Relaxed structures: RuTi

The outermost plane of Ru on both faces of a (110) film of RuTi was replaced by Ni, Rh or Ir. The film has 8 atoms in its cell. They relaxed, at the in-plane lattice that an earlier step gave it.

A (110) film of RuTi, about 9 Å thick, relaxed in LDA (VASP):
8
Lattice="3.0216 0 0 0 4.2732 0 0 0 19.4131" pbc="T T F"
Ti 0 2.137 6.497
Ru 1.511 0 6.623
Ti 0 0 8.61
Ru 1.511 2.137 8.638
Ru 1.511 0 10.775
Ti 0 2.137 10.803
Ru 1.511 2.137 12.79
Ti 0 0 12.916

A (110) film of RuTi, about 9 Å thick, with Ni for the outermost Ru, relaxed in LDA (VASP):
8
Lattice="3.0216 0 0 0 4.2732 0 0 0 19.4128" pbc="T T F"
Ti 0 2.137 6.527
Ni 1.511 0 6.756
Ti 0 0 8.642
Ru 1.511 2.137 8.604
Ru 1.511 0 10.809
Ti 0 2.137 10.771
Ni 1.511 2.137 12.657
Ti 0 0 12.886

A (110) film of RuTi, about 9 Å thick, with Rh for the outermost Ru, relaxed in LDA (VASP):
8
Lattice="3.0216 0 0 0 4.2732 0 0 0 19.4128" pbc="T T F"
Ti 0 2.137 6.434
Rh 1.511 0 6.634
Ti 0 0 8.642
Ru 1.511 2.137 8.614
Ru 1.511 0 10.799
Ti 0 2.137 10.771
Rh 1.511 2.137 12.779
Ti 0 0 12.979

A (110) film of RuTi, about 9 Å thick, with Ir for the outermost Ru, relaxed in LDA (VASP):
8
Lattice="3.0216 0 0 0 4.2732 0 0 0 19.4128" pbc="T T F"
Ti 0 2.137 6.379
Ir 1.511 0 6.62
Ti 0 0 8.642
Ru 1.511 2.137 8.612
Ru 1.511 0 10.801
Ti 0 2.137 10.77
Ir 1.511 2.137 12.793
Ti 0 0 13.034
